Relaxed structures: BaSb3

In BaSb3, one Sb atom in 24 (3-fold site) was replaced by Ge or Sn. All runs used one cell of 32 atoms, in which the atoms and the lattice relaxed.

BaSb3 (C2/m), relaxed in SOGGA (VASP):
{"group": "C2/m", "cell": {"a": 10.656, "b": 8.312, "c": 6.354, "beta": 112.62}, "sites": [["Ba", "4i", 0.1649, 0, 0.3177], ["Sb", "4i", 0.0176, 0.5, 0.2355], ["Sb", "8j", 0.1379, 0.2126, 0.7927]]}

Ge substituting for Sb (3-fold site) in BaSb3 (C2/m), 1 in 24, relaxed in r2SCAN (our DFT code):
32
Lattice="-2.5333 8.567 6.0652 -2.5333 -8.567 6.0652 10.9256 0 -0.0096" pbc="T T T"
Sb 5.026 0 1.364
Ba 1.01 0 2.031
Ba 1.981 -4.267 4.101
Ba 7.422 0 4.094
Ba 1.981 4.267 4.101
Sb 8.835 -4.279 4.708
Ge 3.33 0 4.676
Sb 8.835 4.279 4.708
Sb 4.874 -2.243 4.823
Sb 4.874 2.243 4.823
Sb -0.507 -6.647 4.851
Sb 4.949 -6.192 4.866
Sb -0.504 -1.915 4.873
Sb -0.504 1.915 4.873
Sb 4.949 6.192 4.866
Sb -0.507 6.647 4.851
Sb 6.347 -1.91 7.237
Sb 6.347 1.91 7.237
Sb 6.385 -6.65 7.278
Sb 0.914 -6.195 7.271
Sb 0.93 -2.329 7.293
Sb 2.583 0 7.264
Sb 0.93 2.329 7.293
Sb 0.914 6.195 7.271
Sb 6.385 6.65 7.278
Sb -2.975 -4.268 7.429
Sb -2.975 4.268 7.429
Ba 3.884 -4.29 8.048
Ba -1.579 0 8.038
Ba 3.884 4.29 8.048
Ba 4.882 0 10.134
Sb 0.843 0 10.776

Ge substituting for Sb (3-fold site) in BaSb3 (C2/m), 1 in 24, relaxed in PBEsol (our DFT code):
32
Lattice="-2.4776 8.3556 5.9048 -2.4776 -8.3556 5.9048 10.7314 0 0.0099" pbc="T T T"
Sb 4.972 0 1.397
Ba 1.007 0 1.937
Ba 1.931 -4.168 4.025
Ba 7.298 0 4.022
Ba 1.931 4.168 4.025
Ge 3.23 0 4.508
Sb 8.653 -4.167 4.551
Sb 8.653 4.167 4.551
Sb -0.488 -6.541 4.7
Sb 4.876 -5.982 4.72
Sb 4.797 -2.231 4.674
Sb -0.472 -1.805 4.72
Sb -0.472 1.805 4.72
Sb 4.797 2.231 4.674
Sb 4.876 5.982 4.72
Sb -0.488 6.541 4.7
Sb 6.28 -6.544 7.129
Sb 0.904 -5.983 7.116
Sb 0.925 -2.324 7.143
Sb 6.238 -1.801 7.093
Sb 2.598 0 7.128
Sb 6.238 1.801 7.093
Sb 0.925 2.324 7.143
Sb 0.904 5.983 7.116
Sb 6.28 6.544 7.129
Sb -2.875 -4.158 7.287
Sb -2.875 4.158 7.287
Ba 3.85 -4.186 7.817
Ba -1.525 0 7.807
Ba 3.85 4.186 7.817
Ba 4.793 0 9.915
Sb 0.812 0 10.454

Ge substituting for Sb (3-fold site) in BaSb3 (C2/m), 1 in 24, relaxed in SOGGA (VASP):
32
Lattice="-2.4568 8.2741 5.8532 -2.4568 -8.2741 5.8532 10.6636 0 0.0191" pbc="T T T"
Sb 4.955 0 1.406
Ba 1.008 0 1.91
Ba 1.916 -4.132 4.004
Ba 7.258 0 4.002
Ba 1.916 4.132 4.004
Sb 8.591 -4.124 4.504
Ge 3.195 0 4.46
Sb 8.591 4.124 4.504
Sb 4.77 -2.223 4.628
Sb 4.77 2.223 4.628
Sb -0.478 -6.502 4.652
Sb 4.853 -5.897 4.672
Sb -0.456 -1.762 4.669
Sb -0.456 1.762 4.669
Sb 4.853 5.897 4.672
Sb -0.478 6.502 4.652
Sb 6.2 -1.759 7.05
Sb 6.2 1.759 7.05
Sb 6.242 -6.504 7.082
Sb 0.9 -5.9 7.067
Sb 0.921 -2.324 7.096
Sb 2.605 0 7.085
Sb 0.921 2.324 7.096
Sb 0.9 5.9 7.067
Sb 6.242 6.504 7.082
Sb -2.838 -4.117 7.24
Sb -2.838 4.117 7.24
Ba 3.838 -4.145 7.746
Ba -1.507 0 7.731
Ba 3.838 4.145 7.746
Ba 4.766 0 9.848
Sb 0.804 0 10.349

Ge substituting for Sb (3-fold site) in BaSb3 (C2/m), 1 in 24, relaxed in HSE06 (our DFT code):
32
Lattice="-2.5352 8.5179 6.0192 -2.5352 -8.5179 6.0192 10.9 0 -0.0236" pbc="T T T"
Sb 5.012 0 1.352
Ba 1.006 0 1.994
Ba 1.965 -4.241 4.076
Ba 7.393 0 4.061
Ba 1.965 4.241 4.076
Ge 3.31 0 4.62
Sb 8.807 -4.254 4.657
Sb 8.807 4.254 4.657
Sb -0.516 -6.612 4.808
Sb 4.927 -6.152 4.815
Sb 4.857 -2.239 4.773
Sb -0.513 -1.899 4.831
Sb -0.513 1.899 4.831
Sb 4.857 2.239 4.773
Sb 4.927 6.152 4.815
Sb -0.516 6.612 4.808
Sb 6.363 -6.615 7.215
Sb 0.906 -6.155 7.215
Sb 0.923 -2.319 7.237
Sb 6.326 -1.895 7.175
Sb 2.573 0 7.207
Sb 6.326 1.895 7.175
Sb 0.923 2.319 7.237
Sb 0.906 6.155 7.215
Sb 6.363 6.615 7.215
Sb -2.976 -4.243 7.376
Sb -2.976 4.243 7.376
Ba 3.87 -4.265 7.967
Ba -1.58 0 7.967
Ba 3.87 4.265 7.967
Ba 4.852 0 10.057
Sb 0.825 0 10.687

Sn substituting for Sb (3-fold site) in BaSb3 (C2/m), 1 in 24, relaxed in r2SCAN (our DFT code):
32
Lattice="-2.5352 8.5854 6.0891 -2.5352 -8.5854 6.0891 10.9433 0 -0.0054" pbc="T T T"
Sb 5.031 0 1.359
Ba 0.957 0 1.943
Ba 1.99 -4.261 4.119
Ba 7.445 0 4.108
Ba 1.99 4.261 4.119
Sb 8.85 -4.282 4.736
Sn 3.293 0 4.655
Sb 8.85 4.282 4.736
Sb 4.985 -2.353 4.849
Sb 4.985 2.353 4.849
Sb -0.504 -6.649 4.865
Sb 4.949 -6.196 4.886
Sb -0.499 -1.916 4.89
Sb -0.499 1.916 4.89
Sb 4.949 6.196 4.886
Sb -0.504 6.649 4.865
Sb 6.38 -6.647 7.301
Sb 0.91 -6.217 7.294
Sb 0.898 -2.355 7.335
Sb 6.383 -1.932 7.278
Sb 6.383 1.932 7.278
Sb 0.898 2.355 7.335
Sb 0.91 6.217 7.294
Sb 6.38 6.647 7.301
Sb 2.513 0 7.417
Sb -2.956 -4.291 7.461
Sb -2.956 4.291 7.461
Ba 3.894 -4.284 8.079
Ba -1.576 0 8.083
Ba 3.894 4.284 8.079
Ba 4.881 0 10.189
Sb 0.859 0 10.824

Sn substituting for Sb (3-fold site) in BaSb3 (C2/m), 1 in 24, relaxed in PBEsol (our DFT code):
32
Lattice="-2.4758 8.3688 5.9283 -2.4758 -8.3688 5.9283 10.7384 0 0.0161" pbc="T T T"
Sb 4.981 0 1.386
Ba 0.949 0 1.855
Ba 1.939 -4.155 4.045
Ba 7.312 0 4.035
Ba 1.939 4.155 4.045
Sn 3.19 0 4.504
Sb 8.659 -4.165 4.576
Sb 8.659 4.165 4.576
Sb -0.482 -6.537 4.712
Sb 4.871 -5.974 4.739
Sb 4.908 -2.341 4.709
Sb -0.467 -1.798 4.73
Sb -0.467 1.798 4.73
Sb 4.908 2.341 4.709
Sb 4.871 5.974 4.739
Sb -0.482 6.537 4.712
Sb 0.9 -6.004 7.143
Sb 6.273 -1.818 7.138
Sb 6.273 1.818 7.138
Sb 0.9 6.004 7.143
Sb 6.266 -6.533 7.153
Sb 0.889 -2.354 7.176
Sb 0.889 2.354 7.176
Sb 6.266 6.533 7.153
Sb -2.847 -4.179 7.315
Sb 2.518 0 7.293
Sb -2.847 4.179 7.315
Ba 3.854 -4.171 7.849
Ba -1.514 0 7.85
Ba 3.854 4.171 7.849
Ba 4.793 0 9.975
Sb 0.834 0 10.494

Sn substituting for Sb (3-fold site) in BaSb3 (C2/m), 1 in 24, relaxed in SOGGA (VASP):
32
Lattice="-2.4583 8.2794 5.88 -2.4583 -8.2794 5.88 10.6748 0 0.0212" pbc="T T T"
Sb 4.968 0 1.395
Ba 0.946 0 1.829
Ba 1.922 -4.112 4.023
Ba 7.27 0 4.016
Ba 1.922 4.112 4.023
Sb 8.598 -4.12 4.525
Sn 3.153 0 4.462
Sb 8.598 4.12 4.525
Sb -0.472 -6.492 4.665
Sb 4.851 -5.883 4.692
Sb 4.883 -2.334 4.664
Sb -0.455 -1.752 4.68
Sb -0.455 1.752 4.68
Sb 4.883 2.334 4.664
Sb 4.851 5.883 4.692
Sb -0.472 6.492 4.665
Sb 6.225 -6.489 7.109
Sb 0.893 -5.916 7.099
Sb 0.883 -2.355 7.129
Sb 6.236 -1.773 7.096
Sb 6.236 1.773 7.096
Sb 0.883 2.355 7.129
Sb 0.893 5.916 7.099
Sb 6.225 6.489 7.109
Sb -2.814 -4.136 7.269
Sb 2.518 0 7.255
Sb -2.814 4.136 7.269
Ba 3.841 -4.125 7.777
Ba -1.495 0 7.777
Ba 3.841 4.125 7.777
Ba 4.766 0 9.909
Sb 0.823 0 10.396

Sn substituting for Sb (3-fold site) in BaSb3 (C2/m), 1 in 24, relaxed in HSE06 (our DFT code):
32
Lattice="-2.5365 8.5357 6.0428 -2.5365 -8.5357 6.0428 10.9146 0 -0.0195" pbc="T T T"
Sb 5.019 0 1.34
Ba 0.955 0 1.909
Ba 1.973 -4.235 4.096
Ba 7.413 0 4.074
Ba 1.973 4.235 4.096
Sn 3.275 0 4.601
Sb 8.818 -4.255 4.685
Sb 8.818 4.255 4.685
Sb -0.514 -6.613 4.822
Sb 4.925 -6.154 4.835
Sb 4.964 -2.348 4.801
Sb -0.508 -1.899 4.847
Sb -0.508 1.899 4.847
Sb 4.964 2.348 4.801
Sb 4.925 6.154 4.835
Sb -0.514 6.613 4.822
Sb 6.358 -6.611 7.237
Sb 0.903 -6.177 7.238
Sb 6.363 -1.917 7.216
Sb 6.363 1.917 7.216
Sb 0.903 6.177 7.238
Sb 6.358 6.611 7.237
Sb 0.889 -2.344 7.281
Sb 0.889 2.344 7.281
Sb -2.954 -4.266 7.41
Sb 2.5 0 7.356
Sb -2.954 4.266 7.41
Ba 3.879 -4.258 7.999
Ba -1.577 0 8.008
Ba 3.879 4.258 7.999
Ba 4.849 0 10.11
Sb 0.843 0 10.727
